Crystal record: TiCuSiP (P4/nmm)

This crystal was derived from ZrCuSiP (P4/nmm) by replacing Zr by Ti.

How was it computed?
Structure relaxed by r2SCAN in our DFT code. Relaxed separately: PBEsol (our DFT code), the machine-learned potential PET-OMAD-S and LDA (VASP).

Computing times, on virtual CPUs of a shared AMD EPYC server
Method | k-points | One run
r2SCAN (our DFT code) | 11×11×4 | 62 s on 1 CPU
PBEsol (our DFT code) | 11×11×4 | 49 s on 1 CPU
LDA (VASP) | 11×11×4 | not given
rMS-RPBEl (VASP) | 11×11×4 | not given
r2SCAN+rVV10 (our DFT code) | 11×11×4 | 37 s on 1 CPU
HSE06 (our DFT code) | 6×6×2 | 78 s on 1 CPU
HISS+SOC (our DFT code) | 6×6×2 | 4.2 min on 4 CPUs
PET-OMAD-S | n/a | under 1 s on 1 CPU
PBEsol+DMFT (w2dynamics) | 12×12×4 | not given
One run is the wall time to compute the 8-atom cell from scratch, at fixed geometry with those k-points, plus any analysis of its bands, orbitals and charges, which differs between methods. DMFT's k-points and times are for primitive cells, which can have fewer atoms, and one run covers its bands and all the iterations of its loop.

The formation energy's elemental references include orthorhombic P.

Where are the atoms?
The crystal is tetragonal (P4/nmm). Its primitive cell in extended XYZ format, in Å:
8
Lattice="3.4689 0 0 0 3.4689 0 0 0 9.0593" pbc="T T T"
Si 0 0 4.53
Si 1.734 1.734 4.53
P 1.734 0 7.404
P 0 1.734 1.655
Cu 0 0 0
Cu 1.734 1.734 0
Ti 1.734 0 2.505
Ti 0 1.734 6.554

What does the calculation predict?
Formation energy (eV/atom): r2SCAN gives −0.617, PBEsol gives −0.673, PET-OMAD-S gives −0.674, LDA gives −0.682
Volume per atom (Å³): r2SCAN gives 13.63, PBEsol gives 13.27, PET-OMAD-S gives 13.27, LDA gives 13.01
Bulk modulus (GPa): PBEsol gives 151, PET-OMAD-S gives 138
Shear modulus (GPa): PBEsol gives 95, PET-OMAD-S gives 82
Debye temperature from elasticity (K): PBEsol gives 589, PET-OMAD-S gives 549
Highest TO phonon at Γ (cm⁻¹): PBEsol gives 403, PET-OMAD-S gives 399

It has no band gap in r2SCAN. Dynamical mean-field theory (PBEsol+DMFT in w2dynamics; U = 3.7 eV and J = 0.57 eV on Ti d; a static U of 2 eV on P p) describes the paramagnet at 600 K. Such results depend on U and J, and some true Mott insulators stay metals. The paramagnet is a Fermi liquid. It has a mass enhancement of 1.1 and no large unscreened d moment.

What is known of its stability?
At 0 K, PBEsol finds no imaginary vibration at the zone centre.